Relaxed structures: NaFe4Sb12

Biaxial strain was applied to NaFe4Sb12 in the (001) plane. Positive strain is tensile. Indices refer to the conventional cell of the ordered crystal (Im-3). The atoms and the rest of the lattice relaxed, so that the only stress is the imposed one.

NaFe4Sb12 (Im-3), +1.5% biaxial strain in the (001) plane, spin-polarized, relaxed in PBE (VASP):
{"group": "Immm", "cell": {"a": 9.147, "b": 9.342, "c": 9.342}, "sites": [["Fe", "8k", 0.25, 0.25, 0.25], ["Na", "2a", 0, 0, 0], ["Sb", "8l", 0, 0.1602, 0.3334], ["Sb", "8m", 0.1673, 0.5, 0.3391], ["Sb", "8n", 0.162, 0.3347, 0]]}

NaFe4Sb12 (Im-3), +3% biaxial strain in the (001) plane, spin-polarized, relaxed in PBE (VASP):
{"group": "Immm", "cell": {"a": 9.093, "b": 9.48, "c": 9.48}, "sites": [["Fe", "8k", 0.25, 0.25, 0.25], ["Na", "2a", 0, 0, 0], ["Sb", "8l", 0, 0.1593, 0.3327], ["Sb", "8m", 0.1682, 0.5, 0.3391], ["Sb", "8n", 0.163, 0.3357, 0]]}

NaFe4Sb12 (Im-3), +4.5% biaxial strain in the (001) plane, spin-polarized, relaxed in PBE (VASP):
{"group": "Immm", "cell": {"a": 9.039, "b": 9.618, "c": 9.618}, "sites": [["Fe", "8k", 0.25, 0.25, 0.25], ["Na", "2a", 0, 0, 0], ["Sb", "8l", 0, 0.1583, 0.3315], ["Sb", "8m", 0.1689, 0.5, 0.3389], ["Sb", "8n", 0.1642, 0.3368, 0]]}

NaFe4Sb12 (Im-3), +4.5% biaxial strain in the (001) plane, other dimensions held, spin-polarized, relaxed in PBE (VASP):
{"group": "Immm", "cell": {"a": 9.204, "b": 9.618, "c": 9.618}, "sites": [["Fe", "8k", 0.25, 0.25, 0.25], ["Na", "2a", 0, 0, 0], ["Sb", "8l", 0, 0.1593, 0.3318], ["Sb", "8m", 0.1679, 0.5, 0.339], ["Sb", "8n", 0.1629, 0.3356, 0]]}
